Relaxed structures: MoWS4

In MoWS4, one W atom in 8 was replaced by In or Sb. All runs used one cell of 48 atoms, in which the atoms and the lattice relaxed.

In substituting for W in MoWS4 (P-3m1), 1 in 8, spin-polarized, relaxed in PBE+D3(BJ) (VASP):
{"group": "P3m1", "cell": {"a": 6.371, "c": 24.065}, "sites": [["In", "1a", 0, 0, 0.1246], ["Mo", "1a", 0, 0, 0.6253], ["Mo", "1c", "2/3", "1/3", 0.875], ["Mo", "3d", 0.1667, 0.3333, 0.875], ["Mo", "3d", 0.5, 0, 0.6253], ["S", "1a", 0, 0, 0.31], ["S", "1a", 0, 0, 0.44], ["S", "1a", 0, 0, 0.8105], ["S", "1a", 0, 0, 0.9396], ["S", "1c", "2/3", "1/3", 0.0608], ["S", "1c", "2/3", "1/3", 0.1884], ["S", "1c", "2/3", "1/3", 0.5608], ["S", "1c", "2/3", "1/3", 0.6899], ["S", "3d", 0.0001, 0.5, 0.8105], ["S", "3d", 0.0001, 0.5001, 0.44], ["S", "3d", 0.1667, 0.3333, 0.5608], ["S", "3d", "1/6", 0.3333, 0.6899], ["S", "3d", 0.176, 0.3519, 0.0571], ["S", "3d", 0.176, 0.352, 0.192], ["S", "3d", 0.5, 0.0001, 0.9395], ["S", "3d", 0.5, 0.0001, 0.3101], ["W", "1c", "2/3", "1/3", 0.3751], ["W", "3d", 0.0059, 0.5029, 0.1246], ["W", "3d", 0.1667, 0.3333, 0.375]]}

Sb substituting for W in MoWS4 (P-3m1), 1 in 8, spin-polarized, relaxed in PBE+D3(BJ) (VASP):
{"group": "P3m1", "cell": {"a": 6.374, "c": 24.065}, "sites": [["Mo", "1a", 0, 0, 0.6253], ["Mo", "1c", "2/3", "1/3", 0.875], ["Mo", "3d", 0, 0.5, 0.6253], ["Mo", "3d", 0.1667, 0.3333, 0.875], ["S", "1a", 0, 0, 0.3102], ["S", "1a", 0, 0, 0.44], ["S", "1a", 0, 0, 0.8105], ["S", "1a", 0, 0, 0.9395], ["S", "1c", "2/3", "1/3", 0.0601], ["S", "1c", "2/3", "1/3", 0.189], ["S", "1c", "2/3", "1/3", 0.5609], ["S", "1c", "2/3", "1/3", 0.6899], ["S", "3d", 0, 0.5, 0.44], ["S", "3d", 0, 0.5, 0.3101], ["S", "3d", 0.0001, 0.5, 0.9395], ["S", "3d", "1/6", 0.3333, 0.5609], ["S", "3d", 0.1667, 0.3333, 0.6899], ["S", "3d", 0.176, 0.3519, 0.0578], ["S", "3d", 0.176, 0.3521, 0.1913], ["S", "3d", 0.5, 0, 0.8105], ["Sb", "1a", 0, 0, 0.1246], ["W", "1c", "2/3", "1/3", 0.3751], ["W", "3d", 0.0006, 0.5003, 0.1245], ["W", "3d", 0.1667, 0.3333, 0.3751]]}
